Relaxed structures: BaMg2AgZn

In BaMg2AgZn, every Zn atom was replaced by Al, In or Au. Each began in the structure of BaMg2AgZn, and the atoms and the lattice relaxed within its symmetry.

BaMg2AgZn (I4mm), relaxed in PBEsol (our DFT code):
{"group": "I4mm", "cell": {"a": 4.542, "c": 12.29}, "sites": [["Ag", "2a", 0, 0, 0.6131], ["Ba", "2a", 0, 0, 0.9998], ["Mg", "4b", 0, 0.5, 0.2526], ["Zn", "2a", 0, 0, 0.3922]]}

BaMg2AgZn (I4mm), relaxed in SOGGA (VASP):
{"group": "I4mm", "cell": {"a": 4.521, "c": 12.299}, "sites": [["Ag", "2a", 0, 0, 0.6121], ["Ba", "2a", 0, 0, 0.9999], ["Mg", "4b", 0, 0.5, 0.2526], ["Zn", "2a", 0, 0, 0.3931]]}

BaMg2AgZn (I4mm), relaxed in LDA (GPAW):
{"group": "I4mm", "cell": {"a": 4.481, "c": 12.074}, "sites": [["Ag", "2a", 0, 0, 0.6136], ["Ba", "2a", 0, 0, 0.9999], ["Mg", "4b", 0, 0.5, 0.2523], ["Zn", "2a", 0, 0, 0.3921]]}

BaMg2AgZn (I4mm), relaxed in HISS+SOC (our DFT code):
{"group": "I4mm", "cell": {"a": 4.636, "c": 12.612}, "sites": [["Ag", "2a", 0, 0, 0.6134], ["Ba", "2a", 0, 0, 0.0001], ["Mg", "4b", 0, 0.5, 0.253], ["Zn", "2a", 0, 0, 0.3907]]}

BaMg2AgZn (I4mm), relaxed in HSE06 (our DFT code):
{"group": "I4mm", "cell": {"a": 4.632, "c": 12.601}, "sites": [["Ag", "2a", 0, 0, 0.6141], ["Ba", "2a", 0, 0, 0.0003], ["Mg", "4b", 0, 0.5, 0.2527], ["Zn", "2a", 0, 0, 0.3905]]}

BaMg2AgZn (I4mm), relaxed in vdW-DF (SIESTA):
{"group": "I4mm", "cell": {"a": 4.688, "c": 12.683}, "sites": [["Ag", "2a", 0, 0, 0.6163], ["Ba", "2a", 0, 0, 0], ["Mg", "4b", 0, 0.5, 0.253], ["Zn", "2a", 0, 0, 0.3879]]}

BaMg2AgAl (I4mm), relaxed in PBEsol (our DFT code):
{"group": "I4mm", "cell": {"a": 4.801, "c": 11.359}, "sites": [["Ag", "2a", 0, 0, 0.618], ["Al", "2a", 0, 0, 0.3909], ["Ba", "2a", 0, 0, 0.9974], ["Mg", "4b", 0, 0.5, 0.252]]}

BaMg2AgAl (I4mm), relaxed in SOGGA (VASP):
{"group": "I4mm", "cell": {"a": 4.815, "c": 11.204}, "sites": [["Ag", "2a", 0, 0, 0.619], ["Al", "2a", 0, 0, 0.3906], ["Ba", "2a", 0, 0, 0.9973], ["Mg", "4b", 0, 0.5, 0.2516]]}

BaMg2AgAl (I4mm), relaxed in LDA (GPAW):
{"group": "I4mm", "cell": {"a": 4.739, "c": 11.215}, "sites": [["Ag", "2a", 0, 0, 0.6194], ["Al", "2a", 0, 0, 0.3919], ["Ba", "2a", 0, 0, 0.9977], ["Mg", "4b", 0, 0.5, 0.2506]]}

BaMg2AgAl (I4mm), relaxed in r2SCAN+SOC (our DFT code):
{"group": "I4mm", "cell": {"a": 4.883, "c": 11.353}, "sites": [["Ag", "2a", 0, 0, 0.618], ["Al", "2a", 0, 0, 0.3874], ["Ba", "2a", 0, 0, 0.9976], ["Mg", "4b", 0, 0.5, 0.2536]]}

BaMg2AgAl (I4mm), relaxed in HISS+SOC (our DFT code):
{"group": "I4mm", "cell": {"a": 4.924, "c": 11.316}, "sites": [["Ag", "2a", 0, 0, 0.6173], ["Al", "2a", 0, 0, 0.3856], ["Ba", "2a", 0, 0, 0.9963], ["Mg", "4b", 0, 0.5, 0.2555]]}

BaMg2AgAl (I4mm), relaxed in HSE06 (our DFT code):
{"group": "I4mm", "cell": {"a": 4.917, "c": 11.32}, "sites": [["Ag", "2a", 0, 0, 0.6178], ["Al", "2a", 0, 0, 0.3861], ["Ba", "2a", 0, 0, 0.9965], ["Mg", "4b", 0, 0.5, 0.2549]]}

BaMg2AgAl (I4mm), relaxed in vdW-DF (SIESTA) (doubtful: it relaxed to a cell whose proportions differ from the given one's by over 8%):
{"group": "I4mm", "cell": {"a": 4.81, "c": 12.261}, "sites": [["Ag", "2a", 0, 0, 0.6158], ["Al", "2a", 0, 0, 0.389], ["Ba", "2a", 0, 0, 0.9987], ["Mg", "4b", 0, 0.5, 0.2533]]}

BaMg2AgIn (I4mm), relaxed in PBEsol (our DFT code):
{"group": "I4mm", "cell": {"a": 4.675, "c": 12.548}, "sites": [["Ag", "2a", 0, 0, 0.6188], ["Ba", "2a", 0, 0, 0.0041], ["In", "2a", 0, 0, 0.3934], ["Mg", "4b", 0, 0.5, 0.247]]}

BaMg2AgIn (I4mm), relaxed in SOGGA (VASP):
{"group": "I4mm", "cell": {"a": 4.655, "c": 12.543}, "sites": [["Ag", "2a", 0, 0, 0.6177], ["Ba", "2a", 0, 0, 0.0043], ["In", "2a", 0, 0, 0.3941], ["Mg", "4b", 0, 0.5, 0.247]]}

BaMg2AgIn (I4mm), relaxed in LDA (GPAW):
{"group": "I4mm", "cell": {"a": 4.652, "c": 12.12}, "sites": [["Ag", "2a", 0, 0, 0.6207], ["Ba", "2a", 0, 0, 0.0023], ["In", "2a", 0, 0, 0.3924], ["Mg", "4b", 0, 0.5, 0.2474]]}

BaMg2AgIn (I4mm), relaxed in r2SCAN+SOC (our DFT code):
{"group": "I4mm", "cell": {"a": 4.753, "c": 12.569}, "sites": [["Ag", "2a", 0, 0, 0.6198], ["Ba", "2a", 0, 0, 0.0031], ["In", "2a", 0, 0, 0.3906], ["Mg", "4b", 0, 0.5, 0.2483]]}

BaMg2AgIn (I4mm), relaxed in HISS+SOC (our DFT code):
{"group": "I4mm", "cell": {"a": 4.782, "c": 12.654}, "sites": [["Ag", "2a", 0, 0, 0.6174], ["Ba", "2a", 0, 0, 0.0012], ["In", "2a", 0, 0, 0.3904], ["Mg", "4b", 0, 0.5, 0.2506]]}

BaMg2AgIn (I4mm), relaxed in HSE06 (our DFT code):
{"group": "I4mm", "cell": {"a": 4.764, "c": 12.724}, "sites": [["Ag", "2a", 0, 0, 0.6181], ["Ba", "2a", 0, 0, 0.0018], ["In", "2a", 0, 0, 0.3912], ["Mg", "4b", 0, 0.5, 0.2496]]}

BaMg2AgIn (I4mm), relaxed in vdW-DF (SIESTA):
{"group": "I4mm", "cell": {"a": 4.802, "c": 13.042}, "sites": [["Ag", "2a", 0, 0, 0.6222], ["Ba", "2a", 0, 0, 0.0041], ["In", "2a", 0, 0, 0.3898], ["Mg", "4b", 0, 0.5, 0.247]]}

BaMg2AgAu (I4mm), relaxed in SOGGA (VASP):
{"group": "I4mm", "cell": {"a": 4.443, "c": 12.538}, "sites": [["Ag", "2a", 0, 0, 0.6141], ["Au", "2a", 0, 0, 0.3872], ["Ba", "2a", 0, 0, 0.9994], ["Mg", "4b", 0, 0.5, 0.2547]]}

BaMg2AgAu (I4mm), relaxed in LDA (GPAW):
{"group": "I4mm", "cell": {"a": 4.415, "c": 12.343}, "sites": [["Ag", "2a", 0, 0, 0.6164], ["Au", "2a", 0, 0, 0.3853], ["Ba", "2a", 0, 0, 0], ["Mg", "4b", 0, 0.5, 0.2543]]}

BaMg2AgAu (I4mm), relaxed in HISS+SOC (our DFT code):
{"group": "I4mm", "cell": {"a": 4.533, "c": 12.831}, "sites": [["Ag", "2a", 0, 0, 0.6145], ["Au", "2a", 0, 0, 0.383], ["Ba", "2a", 0, 0, 0.9988], ["Mg", "4b", 0, 0.5, 0.2569]]}

BaMg2AgAu (I4mm), relaxed in vdW-DF (SIESTA):
{"group": "I4mm", "cell": {"a": 4.608, "c": 12.983}, "sites": [["Ag", "2a", 0, 0, 0.6191], ["Au", "2a", 0, 0, 0.3826], ["Ba", "2a", 0, 0, 0.9995], ["Mg", "4b", 0, 0.5, 0.2545]]}
